Relaxed structures: GeSiO4

In GeSiO4, every Ge atom was replaced by Sn or Hf. Each began in the structure of GeSiO4, and the atoms and the lattice relaxed within its symmetry.

HfSiO4 (Pmc21), relaxed in PBE (VASP):
{"group": "Pmc2_1", "cell": {"a": 5.922, "b": 7.972, "c": 5.17}, "sites": [["Hf", "2b", 0.5, 0.3525, 0.8034], ["O", "2a", 0, 0.041, 0.3915], ["O", "2b", 0.5, 0.4188, 0.165], ["O", "4c", 0.2254, 0.2287, 0.727], ["Si", "2a", 0, 0.1145, 0.6861]]}

SnSiO4 (P21), held on the lattice of GeSiO4, relaxed in PBE (VASP):
{"group": "P2_1", "cell": {"a": 5.079, "b": 5.116, "c": 7.144, "beta": 90.28}, "sites": [["O", "2a", 0.0216, 0.6281, 0.9506], ["O", "2a", 0.0406, 0.7603, 0.3147], ["O", "2a", 0.4074, 0.2996, 0.8698], ["O", "2a", 0.4684, 0.3024, 0.3943], ["Si", "2a", 0.089, 0.3284, 0.8905], ["Sn", "2a", 0.4147, 0.6811, 0.3573]]}
